Relaxed structures: FeSi

Hydrostatic pressure was applied to FeSi. The atoms and the lattice relaxed at each pressure.

FeSi (P213), at 2 GPa, relaxed in PBE (GPAW):
{"group": "P2_13", "cell": {"a": 4.451}, "sites": [["Fe", "4a", 0.1369, 0.1369, 0.1369], ["Si", "4a", 0.159, 0.341, 0.659]]}

FeSi (P213), at 2 GPa, relaxed in LDA (SIESTA):
{"group": "P2_13", "cell": {"a": 4.367}, "sites": [["Fe", "4a", 0.1373, 0.1373, 0.1373], ["Si", "4a", 0.1588, 0.3412, 0.6588]]}

FeSi (P213), at 4 GPa, relaxed in PBE (GPAW):
{"group": "P2_13", "cell": {"a": 4.438}, "sites": [["Fe", "4a", 0.1373, 0.1373, 0.1373], ["Si", "4a", 0.1589, 0.3411, 0.6589]]}

FeSi (P213), at 6 GPa, relaxed in PBE (GPAW):
{"group": "P2_13", "cell": {"a": 4.426}, "sites": [["Fe", "4a", 0.1376, 0.1376, 0.1376], ["Si", "4a", 0.1587, 0.3413, 0.6587]]}

FeSi (P213), at 6 GPa, relaxed in LDA (SIESTA):
{"group": "P2_13", "cell": {"a": 4.345}, "sites": [["Fe", "4a", 0.1379, 0.1379, 0.1379], ["Si", "4a", 0.1585, 0.3415, 0.6585]]}

FeSi (P213), at 8 GPa, relaxed in PBE (GPAW):
{"group": "P2_13", "cell": {"a": 4.414}, "sites": [["Fe", "4a", 0.1379, 0.1379, 0.1379], ["Si", "4a", 0.1586, 0.3414, 0.6586]]}
